Tetragonal Co2Ni9As from first principles

This crystal was derived from Fe2Ni9As (P4/mmm) by replacing Fe by Co.

Method
PBEsol: plane-wave DFT (VASP), gave the structure
PET-OMat-S: machine-learned potential, relaxed for itself
MGGAC: meta-GGA DFT (VASP), at the PBEsol geometry
r2SCAN: meta-GGA DFT (VASP), relaxed for itself

Computing times, on virtual CPUs of a shared Intel Xeon server
Method | k-points | One run
PBEsol (VASP) | 9×9×3 | not given
MGGAC (VASP) | 9×9×3 | not given
r2SCAN (VASP) | 9×9×3 | not given
PET-OMat-S | n/a | under 1 s on 1 CPU
PBEsol+DMFT (w2dynamics) | 10×10×4 | 16 min on 16 CPUs
One run is the wall time to compute the 12-atom cell from scratch, at fixed geometry with those k-points, plus any analysis of its bands, orbitals and charges, which differs between methods. DMFT's k-points and times are for primitive cells, which can have fewer atoms, and one run covers its bands and all the iterations of its loop.

MGGAC is a meta-GGA whose exchange comes from a model hole and depends on the kinetic energy density alone. The density of states is a broadened average over interpolated bands, and can be 20% or more from the value at the Fermi level itself. Bulk Co2Ni9As was computed with parallel spins. At its relaxed geometry under PBEsol, one antiparallel start ends about 15 meV per magnetic atom higher, and no other order was tried.

Properties
Property | PBEsol | PET-OMat-S | MGGAC | r2SCAN
Formation energy (eV/atom) | −0.049 | −0.033 | n/a | −0.039
Spin moment per atom (μB) | 0.65 | n/a | 0.80 | 0.78
Volume per atom (Å³) | 10.63 | 11.05 | n/a | 10.85
Bulk modulus (GPa) | n/a | 187 | n/a | n/a
Density of states within 0.4 eV of E_F (states/eV per atom) | 1.29 | n/a | 0.82 | 0.96

It has no band gap in PBEsol, and the states at the Fermi level are mainly Ni d and Co d. Dynamical mean-field theory (PBEsol+DMFT in w2dynamics; U = 7.3 eV and J = 0.88 eV on Co d; U = 8.5 eV and J = 0.93 eV on Ni d; a static U of 2 eV on As p) describes the paramagnet at 600 K. Such results depend on U and J, and some true Mott insulators stay metals. The paramagnet is a metal whose quasiparticles are damped, so its mass enhancement is rough. It has a mass enhancement of 2.8 and unscreened d moments of up to 1.4 μB.

Stability
At 0 K, PET-OMat-S finds no imaginary vibration in a supercell of 48 atoms.

Structure
{"space_group": "P4/mmm (No. 123)", "abc_angstrom": [3.487, 3.487, 10.492], "angles": [90, 90, 90], "sites": [["Co", "2g", 0, 0, 0.3367], ["Ni", "1c", 0.5, 0.5, 0], ["Ni", "2e", 0, 0.5, 0.5], ["Ni", "2h", 0.5, 0.5, 0.3359], ["Ni", "4i", 0, 0.5, 0.1723], ["As", "1a", 0, 0, 0]]}